Crystal record: W2VMo3Cr2 (I4mm)

W2VMo3Cr2 was derived from WMo2Cr (P4mm) by replacing 25% of the Mo by V in an ordered pattern.

The DFT code relaxed the cell in r2SCAN, with the DFT code's soft PAW datasets, plane waves to 500 eV, Gaussian smearing of 0.1 eV. A copy was also relaxed with the hybrid HSE06 and PBEsol.

Computing times, on virtual CPUs of a shared AMD EPYC server
Method | k-points | One run
r2SCAN | 10×10×10 | 2 min on 1 CPU
PBEsol | 10×10×10 | 72 s on 1 CPU
HSE06 | 8×8×8 | 82 s on 8 CPUs
One run is the wall time to compute the 8-atom cell from scratch, at fixed geometry with those k-points, plus any analysis of its bands, orbitals and charges, which differs between methods.

The properties listed below are for a state with no moment on Cr. HSE06 tends to make a metal's bands too wide and its moments too large, so a GGA is often nearer to measurement. The density of states is a broadened average over interpolated bands, and can be 20% or more from the value at the Fermi level itself.

The crystal is tetragonal (I4mm). Its primitive cell in JSON:
{"lattice_angstrom": [[-3.0645, 3.0645, 0.0], [-3.0645, -3.0645, 0.0], [3.0645, 0.0, 6.1232]], "species": ["Cr", "Cr", "V", "Mo", "Mo", "Mo", "W", "W"], "fractional": [[0.1212, 0.6212, 0.2424], [0.6212, 0.1212, 0.2424], [0.2411, 0.2411, 0.4822], [0.7408, 0.7408, 0.4815], [0.368, 0.868, 0.736], [0.868, 0.368, 0.736], [0.0015, 0.0015, 0.0029], [0.4987, 0.4987, 0.9975]]}

Formation energy (eV/atom): r2SCAN gives 0.054, HSE06 gives 0.225, PBEsol gives −0.008
Volume per atom (Å³): r2SCAN gives 14.38, HSE06 gives 14.19, PBEsol gives 14.12
Bulk modulus (GPa): HSE06 gives 288, PBEsol gives 278
Density of states within 0.4 eV of E_F (states/eV per atom): r2SCAN gives 0.53, HSE06 gives 0.40, PBEsol gives 0.59

It has no band gap in r2SCAN, and the states at the Fermi level are mainly Cr d and Mo d. It has none in HSE06 either.

At 0 K, r2SCAN finds no imaginary vibration at the zone centre. In r2SCAN it is unstable against its elements.